Triclinic Li2ScGaSe2Te2 from first principles

This crystal was derived from Cu2InGaSe2Te2 (C2) by replacing Cu by Li, then rearranging the Li and In atoms into a pattern of space group P1, then replacing In by Sc.

How was it computed?
We optimised the atoms and lattice with plane-wave PBEsol in GPAW. We then ran the hybrid HSE06 (VASP) on the result.

Computing times, on virtual CPUs of a shared Intel Xeon server
Method | k-points | One run
PBEsol (GPAW) | 4×4×3 | 5.5 min on 4 CPUs
r2SCAN (VASP) | 4×4×3 | not given
revPBE0 (VASP) | 2×2×2 | not given
HSE06 (VASP) | 2×2×2 | not given
One run is the wall time to compute the 16-atom cell from scratch, at fixed geometry with those k-points, plus any analysis of its bands, orbitals and charges, which differs between methods.

An atom moved by 1.1 Å as the cell relaxed, so its bonds may not be those that it was built with. Spin-orbit coupling is left out of the properties listed below, though the crystal holds Te.

What does the calculation predict?
Property | Method and value
Band gap (eV) | PBEsol gives 0.95, HSE06 gives 1.84
Formation energy (eV/atom) | PBEsol gives −0.913
Volume per atom (Å³) | PBEsol gives 26.42

In PBEsol the gap is indirect; the valence edge is mainly Te p and Se p; the conduction edge is mainly Sc d. revPBE0 typically makes a semiconductor's gap 0.6 eV too wide. The hybrid revPBE0 in the program VASP disagrees on the band gap, giving 2.58 eV. LMBJ in the program VASP has no result, as it failed a test of convergence.

What is known of its stability?
At 0 K, the machine-learned potential PET-OMAD-S finds no imaginary vibration in a supercell of 64 atoms.

Where are the atoms?
The crystal is triclinic (P1). Its primitive cell in POSCAR format:
Li2ScGaSe2Te2
1.0
4.4288 -5.4072 0.0558
4.4338 5.4059 0.0573
-0.2395 0.0041 8.8186
Li Sc Ga Se Te
4 2 2 4 4
Direct
0.05 0.0314 0.0039
0.4736 0.4496 0.4915
0.5253 0.999 0.2412
0.4721 0.4615 0.0025
0.8773 0.6044 0.767
0.0443 0.0241 0.4977
0.9474 0.5199 0.245
0.5373 0.9941 0.7557
0.13 0.8758 0.252
0.5612 0.3396 0.747
0.6065 0.3756 0.2471
0.1733 0.9186 0.749
0.6625 0.8289 0.5185
0.0794 0.4244 0.9852
0.6755 0.8343 0.9817
0.0763 0.4269 0.515